Trigonal V3Mo3Sn2 from first principles

V3Mo3Sn2 was derived from Mo3Sn (Pm-3n) by making a 1 + 1 superlattice of Mo and V (111) planes.

Method
r2SCAN: meta-GGA DFT (our DFT code), gave the structure
HSE06: hybrid DFT (our DFT code), at the r2SCAN geometry
PBEsol: plane-wave DFT (our DFT code), relaxed for itself
PBEsol+SOC: plane-wave DFT (GPAW), at the r2SCAN geometry

Computing times, on virtual CPUs of a shared AMD EPYC server
Method | k-points | One run
r2SCAN (our DFT code) | 8×8×8 | 81 s on 1 CPU
r2SCAN (VASP) | 8×8×8 | not given
PBEsol (our DFT code) | 8×8×8 | 58 s on 1 CPU
PBEsol+SOC (GPAW) | 8×8×8 | not given
HLE17 (VASP) | 8×8×8 | not given
TPSS (VASP) | 8×8×8 | not given
HSE06 (our DFT code) | 8×8×8 | 1.7 min on 8 CPUs
HSEsol (our DFT code) | 8×8×8 | 96 s on 8 CPUs
One run is the wall time to compute the 8-atom cell from scratch, at fixed geometry with those k-points, plus any analysis of its bands, orbitals and charges, which differs between methods.

HSE06 tends to make a metal's bands too wide and its moments too large, so a GGA is often nearer to measurement. The density of states is a broadened average over interpolated bands, and can be 20% or more from the value at the Fermi level itself.

Properties
Property | Method and value
Formation energy (eV/atom) | r2SCAN gives −0.109, PBEsol gives −0.133
Volume per atom (Å³) | r2SCAN gives 15.69, PBEsol gives 15.39
Bulk modulus (GPa) | PBEsol gives 209
Density of states within 0.4 eV of E_F (states/eV per atom) | r2SCAN gives 0.53, HSE06 gives 0.39, PBEsol gives 0.57, PBEsol+SOC gives 0.60
Shear modulus (GPa) | PBEsol gives 99
Debye temperature from elasticity (K) | PBEsol gives 439

It has no band gap in r2SCAN, and the states at the Fermi level are mainly V d and Mo d. It has none in HSE06 or HSEsol either. HLE17 in the program VASP disagrees on the density of states within 0.4 eV of E_F, giving 0.75 states/eV per atom.

Stability
At 0 K, PBEsol finds no imaginary vibration at the zone centre.

Structure
{"space_group": "R32 (No. 155, hexagonal axes)", "abc_angstrom": [7.096, 7.096, 8.635], "angles": [90, 90, 120], "sites": [["V", "9d", 0, 0.742, 0], ["Mo", "9e", 0, 0.245, 0.5], ["Sn", "6c", 0, 0, 0.2393]]}